Relaxed structures: TaWIr3Co3

Hydrostatic pressure was applied to TaWIr3Co3. The atoms and the lattice relaxed at each pressure.

TaWIr3Co3 (Amm2), spin-polarized, relaxed in PBEsol:
{"group": "Amm2", "cell": {"a": 4.267, "b": 5.369, "c": 9.155}, "sites": [["Co", "2a", 0, 0, 0.8367], ["Co", "4e", 0.5, 0.2347, 0.915], ["Ir", "2b", 0.5, 0, 0.1629], ["Ir", "4d", 0, 0.2485, 0.0789], ["Ta", "2a", 0, 0, 0.3371], ["W", "2b", 0.5, 0, 0.6755]]}

TaWIr3Co3 (Amm2), spin-polarized, relaxed in HSE06:
{"group": "Amm2", "cell": {"a": 4.336, "b": 5.412, "c": 9.281}, "sites": [["Co", "2a", 0, 0, 0.8325], ["Co", "4e", 0.5, 0.2334, 0.9158], ["Ir", "2b", 0.5, 0, 0.1679], ["Ir", "4d", 0, 0.2462, 0.0809], ["Ta", "2a", 0, 0, 0.3385], ["W", "2b", 0.5, 0, 0.6677]]}

TaWIr3Co3 (Amm2), at 5 GPa, spin-polarized, relaxed in r2SCAN:
{"group": "Amm2", "cell": {"a": 4.293, "b": 5.375, "c": 9.155}, "sites": [["Co", "2a", 0, 0, 0.8346], ["Co", "4e", 0.5, 0.2386, 0.9153], ["Ir", "2b", 0.5, 0, 0.1637], ["Ir", "4d", 0, 0.2484, 0.0801], ["Ta", "2a", 0, 0, 0.3376], ["W", "2b", 0.5, 0, 0.6734]]}

TaWIr3Co3 (Amm2), at 5 GPa, spin-polarized, relaxed in PBEsol:
{"group": "Amm2", "cell": {"a": 4.247, "b": 5.342, "c": 9.109}, "sites": [["Co", "2a", 0, 0, 0.8367], ["Co", "4e", 0.5, 0.2352, 0.9151], ["Ir", "2b", 0.5, 0, 0.1629], ["Ir", "4d", 0, 0.2484, 0.0788], ["Ta", "2a", 0, 0, 0.337], ["W", "2b", 0.5, 0, 0.6756]]}

TaWIr3Co3 (Amm2), at 5 GPa, spin-polarized, relaxed in HSE06:
{"group": "Amm2", "cell": {"a": 4.312, "b": 5.382, "c": 9.223}, "sites": [["Co", "2a", 0, 0, 0.8328], ["Co", "4e", 0.5, 0.2337, 0.9156], ["Ir", "2b", 0.5, 0, 0.1676], ["Ir", "4d", 0, 0.2462, 0.0808], ["Ta", "2a", 0, 0, 0.3385], ["W", "2b", 0.5, 0, 0.6682]]}

TaWIr3Co3 (Amm2), at 10 GPa, spin-polarized, relaxed in r2SCAN:
{"group": "Amm2", "cell": {"a": 4.273, "b": 5.348, "c": 9.106}, "sites": [["Co", "2a", 0, 0, 0.8347], ["Co", "4e", 0.5, 0.2388, 0.9153], ["Ir", "2b", 0.5, 0, 0.1636], ["Ir", "4d", 0, 0.2484, 0.0799], ["Ta", "2a", 0, 0, 0.3376], ["W", "2b", 0.5, 0, 0.6737]]}

TaWIr3Co3 (Amm2), at 10 GPa, spin-polarized, relaxed in PBEsol:
{"group": "Amm2", "cell": {"a": 4.228, "b": 5.316, "c": 9.066}, "sites": [["Co", "2a", 0, 0, 0.8367], ["Co", "4e", 0.5, 0.2357, 0.9151], ["Ir", "2b", 0.5, 0, 0.1629], ["Ir", "4d", 0, 0.2484, 0.0788], ["Ta", "2a", 0, 0, 0.337], ["W", "2b", 0.5, 0, 0.6756]]}

TaWIr3Co3 (Amm2), at 10 GPa, spin-polarized, relaxed in HSE06:
{"group": "Amm2", "cell": {"a": 4.29, "b": 5.354, "c": 9.169}, "sites": [["Co", "2a", 0, 0, 0.8331], ["Co", "4e", 0.5, 0.234, 0.9155], ["Ir", "2b", 0.5, 0, 0.1673], ["Ir", "4d", 0, 0.2463, 0.0808], ["Ta", "2a", 0, 0, 0.3385], ["W", "2b", 0.5, 0, 0.6686]]}

TaWIr3Co3 (Amm2), at 20 GPa, spin-polarized, relaxed in r2SCAN:
{"group": "Amm2", "cell": {"a": 4.236, "b": 5.299, "c": 9.017}, "sites": [["Co", "2a", 0, 0, 0.835], ["Co", "4e", 0.5, 0.2389, 0.9153], ["Ir", "2b", 0.5, 0, 0.1633], ["Ir", "4d", 0, 0.2485, 0.0797], ["Ta", "2a", 0, 0, 0.3375], ["W", "2b", 0.5, 0, 0.6742]]}

TaWIr3Co3 (Amm2), at 20 GPa, spin-polarized, relaxed in PBEsol:
{"group": "Amm2", "cell": {"a": 4.195, "b": 5.271, "c": 8.986}, "sites": [["Co", "2a", 0, 0, 0.8367], ["Co", "4e", 0.5, 0.2366, 0.9152], ["Ir", "2b", 0.5, 0, 0.163], ["Ir", "4d", 0, 0.2484, 0.0787], ["Ta", "2a", 0, 0, 0.3369], ["W", "2b", 0.5, 0, 0.6756]]}

TaWIr3Co3 (Amm2), at 20 GPa, spin-polarized, relaxed in HSE06 (doubtful):
{"group": "Amm2", "cell": {"a": 4.25, "b": 5.305, "c": 9.072}, "sites": [["Co", "2a", 0, 0, 0.8335], ["Co", "4e", 0.5, 0.2347, 0.9153], ["Ir", "2b", 0.5, 0, 0.1668], ["Ir", "4d", 0, 0.2464, 0.0807], ["Ta", "2a", 0, 0, 0.3386], ["W", "2b", 0.5, 0, 0.6693]]}
